Relaxed structures: NaTa3O8

A uniaxial stress strained NaTa3O8 along [010]. Positive strain is tensile. Indices refer to the conventional cell of the ordered crystal (Pmmn). The atoms and the rest of the lattice relaxed, so that the only stress is the imposed one.

NaTa3O8 (Pmmn), -2.4% uniaxial strain along [010], relaxed in PBEsol (VASP):
{"group": "Pmmn", "origin": 2, "cell": {"a": 3.81, "b": 8.554, "c": 10.422}, "sites": [["Na", "2b", 0.25, 0.75, 0.9376], ["O", "2b", 0.25, 0.75, 0.1613], ["O", "2b", 0.25, 0.75, 0.4226], ["O", "4e", 0.25, 0.0835, 0.1265], ["O", "4e", 0.25, 0.0881, 0.6943], ["O", "4e", 0.25, 0.0895, 0.4097], ["Ta", "2a", 0.25, 0.25, 0.5257], ["Ta", "4e", 0.25, 0.5524, 0.2547]]}

NaTa3O8 (Pmmn), -1.2% uniaxial strain along [010], relaxed in PBEsol (VASP):
{"group": "Pmmn", "origin": 2, "cell": {"a": 3.804, "b": 8.659, "c": 10.36}, "sites": [["Na", "2b", 0.25, 0.75, 0.9362], ["O", "2b", 0.25, 0.75, 0.1612], ["O", "2b", 0.25, 0.75, 0.4238], ["O", "4e", 0.25, 0.0812, 0.1261], ["O", "4e", 0.25, 0.0896, 0.6935], ["O", "4e", 0.25, 0.0903, 0.4082], ["Ta", "2a", 0.25, 0.25, 0.524], ["Ta", "4e", 0.25, 0.5538, 0.2545]]}

NaTa3O8 (Pmmn), +1.2% uniaxial strain along [010], relaxed in PBEsol (VASP):
{"group": "Pmmn", "origin": 2, "cell": {"a": 3.792, "b": 8.87, "c": 10.239}, "sites": [["Na", "2b", 0.25, 0.75, 0.9334], ["O", "2b", 0.25, 0.75, 0.1614], ["O", "2b", 0.25, 0.75, 0.4263], ["O", "4e", 0.25, 0.0761, 0.1249], ["O", "4e", 0.25, 0.0919, 0.4051], ["O", "4e", 0.25, 0.0924, 0.6919], ["Ta", "2a", 0.25, 0.25, 0.5205], ["Ta", "4e", 0.25, 0.5566, 0.2542]]}

NaTa3O8 (Pmmn), +2.4% uniaxial strain along [010], relaxed in PBEsol (VASP):
{"group": "Pmmn", "origin": 2, "cell": {"a": 3.786, "b": 8.975, "c": 10.182}, "sites": [["Na", "2b", 0.25, 0.75, 0.9323], ["O", "2b", 0.25, 0.75, 0.1617], ["O", "2b", 0.25, 0.75, 0.4277], ["O", "4e", 0.25, 0.0733, 0.1241], ["O", "4e", 0.25, 0.0927, 0.4034], ["O", "4e", 0.25, 0.0936, 0.6909], ["Ta", "2a", 0.25, 0.25, 0.5186], ["Ta", "4e", 0.25, 0.5579, 0.2542]]}

NaTa3O8 (Pmmn), +2.4% uniaxial strain along [010], other dimensions held, relaxed in PBEsol (VASP):
{"group": "Pmmn", "origin": 2, "cell": {"a": 3.798, "b": 8.975, "c": 10.296}, "sites": [["Na", "2b", 0.25, 0.75, 0.9348], ["O", "2b", 0.25, 0.75, 0.1651], ["O", "2b", 0.25, 0.75, 0.4286], ["O", "4e", 0.25, 0.0725, 0.1276], ["O", "4e", 0.25, 0.0928, 0.4047], ["O", "4e", 0.25, 0.0936, 0.6893], ["Ta", "2a", 0.25, 0.25, 0.5187], ["Ta", "4e", 0.25, 0.558, 0.2569]]}
